Relaxed structures: ScLaSe3

In ScLaSe3, a fraction x of the Sc atoms was replaced by In. Every composition used one cell of 10 atoms with 2 of these sites, and the atoms and the lattice relaxed.

ScLaSe3 (P21/m), relaxed in HSE06 (our DFT code):
{"group": "P2_1/m", "cell": {"a": 6.207, "b": 4.185, "c": 10.531, "beta": 92.43}, "sites": [["La", "2e", 0.2526, 0.75, 0.1343], ["Sc", "2e", 0.2547, 0.75, 0.5102], ["Se", "2e", 0.0905, 0.25, 0.3495], ["Se", "2e", 0.2445, 0.25, 0.9469], ["Se", "2e", 0.4189, 0.25, 0.6411]]}

ScInLa2Se6 (Pm), relaxed in PBEsol (VASP):
{"group": "Pm", "cell": {"a": 6.098, "b": 4.225, "c": 10.429, "beta": 91.31}, "sites": [["In", "1b", 0.2614, 0.5, 0.5144], ["La", "1a", 0.7512, 0, 0.8695], ["La", "1b", 0.2513, 0.5, 0.1361], ["Sc", "1a", 0.749, 0, 0.4868], ["Se", "1a", 0.0847, 0, 0.3376], ["Se", "1a", 0.2451, 0, 0.9487], ["Se", "1a", 0.4217, 0, 0.6489], ["Se", "1b", 0.5881, 0.5, 0.3534], ["Se", "1b", 0.7534, 0.5, 0.0559], ["Se", "1b", 0.894, 0.5, 0.6488]]}

ScInLa2Se6 (Pm), relaxed in r2SCAN (our DFT code):
{"group": "Pm", "cell": {"a": 6.225, "b": 4.29, "c": 10.558, "beta": 91.18}, "sites": [["In", "1b", 0.2671, 0.5, 0.5215], ["La", "1a", 0.7564, 0, 0.8698], ["La", "1b", 0.2407, 0.5, 0.1373], ["Sc", "1a", 0.7504, 0, 0.4815], ["Se", "1a", 0.0853, 0, 0.3398], ["Se", "1a", 0.2404, 0, 0.9519], ["Se", "1a", 0.4335, 0, 0.6475], ["Se", "1b", 0.5765, 0.5, 0.3565], ["Se", "1b", 0.7475, 0.5, 0.0516], ["Se", "1b", 0.9023, 0.5, 0.6426]]}

InLaSe3 (P21/m), relaxed in PBEsol (VASP):
{"group": "P2_1/m", "cell": {"a": 6.03, "b": 4.527, "c": 10.511, "beta": 96.05}, "sites": [["In", "2e", 0.2851, 0.25, 0.4171], ["La", "2e", 0.2236, 0.25, 0.874], ["Se", "2e", 0.112, 0.75, 0.6772], ["Se", "2e", 0.261, 0.75, 0.0555], ["Se", "2e", 0.4894, 0.75, 0.3552]]}

InLaSe3 (P21/m), relaxed in r2SCAN (our DFT code):
{"group": "P2_1/m", "cell": {"a": 6.127, "b": 4.565, "c": 10.755, "beta": 96.41}, "sites": [["In", "2e", 0.2927, 0.25, 0.4137], ["La", "2e", 0.2206, 0.25, 0.8744], ["Se", "2e", 0.0955, 0.75, 0.6818], ["Se", "2e", 0.2622, 0.75, 0.0535], ["Se", "2e", 0.4964, 0.75, 0.3594]]}
